Relaxed structures: GeSi2N4

Biaxial strain was applied to GeSi2N4 in the (001) plane. Positive strain is tensile. Indices refer to the conventional cell of the ordered crystal (P21/m). On the hexagonal axes of the simpler crystal in which Si and Ge aren't told apart, (001) is of the type {10-10}. The atoms and the rest of the lattice relaxed, so that the only stress is the imposed one.

GeSi2N4 (P21/m), -1.2% biaxial strain in the (001) plane, relaxed in PBEsol (GPAW):
{"group": "P2_1/m", "cell": {"a": 7.673, "b": 2.94, "c": 7.839, "beta": 119.13}, "sites": [["Ge", "2e", 0.2328, 0.75, 0.8296], ["N", "2e", 0.0394, 0.25, 0.3419], ["N", "2e", 0.3034, 0.25, 0.9863], ["N", "2e", 0.3305, 0.75, 0.3048], ["N", "2e", 0.3383, 0.75, 0.6631], ["Si", "2e", 0.1785, 0.75, 0.4128], ["Si", "2e", 0.405, 0.25, 0.2387]]}

GeSi2N4 (P21/m), -2.4% biaxial strain in the (001) plane, relaxed in PBEsol (GPAW):
{"group": "P2_1/m", "cell": {"a": 7.579, "b": 2.904, "c": 7.874, "beta": 118.65}, "sites": [["Ge", "2e", 0.2325, 0.75, 0.8308], ["N", "2e", 0.0382, 0.25, 0.346], ["N", "2e", 0.3012, 0.25, 0.9879], ["N", "2e", 0.3287, 0.75, 0.3062], ["N", "2e", 0.3395, 0.75, 0.6653], ["Si", "2e", 0.1789, 0.75, 0.4178], ["Si", "2e", 0.4025, 0.25, 0.2381]]}

GeSi2N4 (P21/m), -3.6% biaxial strain in the (001) plane, relaxed in PBEsol (GPAW):
{"group": "P2_1/m", "cell": {"a": 7.486, "b": 2.869, "c": 7.911, "beta": 118.2}, "sites": [["Ge", "2e", 0.2319, 0.75, 0.8318], ["N", "2e", 0.037, 0.25, 0.3499], ["N", "2e", 0.2985, 0.25, 0.9893], ["N", "2e", 0.3268, 0.75, 0.3077], ["N", "2e", 0.3409, 0.75, 0.6678], ["Si", "2e", 0.1794, 0.75, 0.4229], ["Si", "2e", 0.3998, 0.25, 0.2373]]}

GeSi2N4 (P21/m), -3.6% biaxial strain in the (001) plane, other dimensions held, relaxed in PBEsol (GPAW):
{"group": "P2_1/m", "cell": {"a": 7.486, "b": 2.869, "c": 7.737, "beta": 118.74}, "sites": [["Ge", "2e", 0.2357, 0.75, 0.8339], ["N", "2e", 0.0347, 0.25, 0.3451], ["N", "2e", 0.3023, 0.25, 0.9913], ["N", "2e", 0.3287, 0.75, 0.3096], ["N", "2e", 0.3395, 0.75, 0.6655], ["Si", "2e", 0.1752, 0.75, 0.4178], ["Si", "2e", 0.4032, 0.25, 0.2424]]}
